K2Sr2AsP (P-4m2)

This crystal was modelled from KBaP (F-43m) by replacing 50% of the P by As in an ordered pattern, then replacing Ba by Sr.

Method
Structure relaxed by r2SCAN in our DFT code. Also run on that structure: the hybrid HSE06 (our DFT code) and the hybrid HSEsol+SOC (our DFT code). Relaxed separately: PBEsol (our DFT code).

Computing times, on virtual CPUs of a shared AMD EPYC server
Method | k-points | One run
r2SCAN (our DFT code) | 5×5×3 | 28 s on 1 CPU
PBEsol (our DFT code) | 5×5×3 | 19 s on 1 CPU
r2SCAN+D3(BJ) (GPAW) | 5×5×3 | not given
TASK (VASP) | 5×5×3 | not given
HSE06 (our DFT code) | 3×3×2 | 47 s on 1 CPU
HSEsol+SOC (our DFT code) | 3×3×2 | 2.5 min on 2 CPUs
One run is the wall time to compute the 6-atom cell from scratch, at fixed geometry with those k-points, plus any analysis of its bands, orbitals and charges, which differs between methods.

The formation energy's elemental references include orthorhombic P. HSEsol is HSE06's screened hybrid on PBEsol in place of PBE.

Structure
The crystal is tetragonal (P-4m2). Its primitive cell in POSCAR format:
K2Sr2AsP
1.0
-3.7434 0 3.7434
-3.7434 0 -3.7434
0 -7.49 0
As P K Sr
1 1 2 2
Direct
0 0.5 0.25
0.5 0 0.75
0 0 0.9985
0.5 0.5 0.5015
0 0 0.5055
0.5 0.5 0.9945

Properties
Band gap (eV): r2SCAN gives 1.53, HSE06 gives 1.78, PBEsol gives 1.09, HSEsol+SOC gives 1.66
Formation energy (eV/atom): r2SCAN gives −0.885, PBEsol gives −0.694
Volume per atom (Å³): r2SCAN gives 34.99, PBEsol gives 33.94
Mean static permittivity: r2SCAN gives 9.1
Bulk modulus (GPa): PBEsol gives 28
Harmonic-mean electron mass (m_e): r2SCAN gives 0.246, PBEsol gives 0.214
Long-wavelength refractive index: r2SCAN gives 2.27
Shear modulus (GPa): PBEsol gives 14
Debye temperature from elasticity (K): PBEsol gives 224
Highest TO phonon at Γ (cm⁻¹): r2SCAN gives 201, PBEsol gives 196

In r2SCAN the gap is direct; the valence edge is mainly As p and P p. TASK in the program VASP disagrees on the band gap, giving 2.64 eV. The cohesive energies that follow leave out zero-point motion and spin-orbit coupling. Auxiliary-field quantum Monte Carlo (AFQMC, in our DFT code with VASP) gives a cohesive energy of 2.75 ± 0.08 eV/atom at the r2SCAN geometry, while PBEsol gives 2.83, r2SCAN gives 2.81, Hartree-Fock gives 1.54 and the RPA on Hartree-Fock's orbitals gives 2.52.

Stability
At 0 K, r2SCAN finds no imaginary vibration at the zone centre.